Relaxed structures: Cd3Zn2Te5

In Cd3Zn2Te5, every Zn atom was replaced by Be or Mg. Each began in the structure of Cd3Zn2Te5, and the atoms and the lattice relaxed within its symmetry.

Cd3Be2Te5 (R3m), relaxed in PBEsol (VASP):
{"group": "R3m", "cell": {"a": 4.322, "c": 54.171}, "sites": [["Be", "3a", 0, 0, 0.1957], ["Be", "3a", 0, 0, 0.8046], ["Cd", "3a", 0, 0, 0.001], ["Cd", "3a", 0, 0, 0.4072], ["Cd", "3a", 0, 0, 0.595], ["Te", "3a", 0, 0, 0.0522], ["Te", "3a", 0, 0, 0.2402], ["Te", "3a", 0, 0, 0.4586], ["Te", "3a", 0, 0, 0.6461], ["Te", "3a", 0, 0, 0.8495]]}
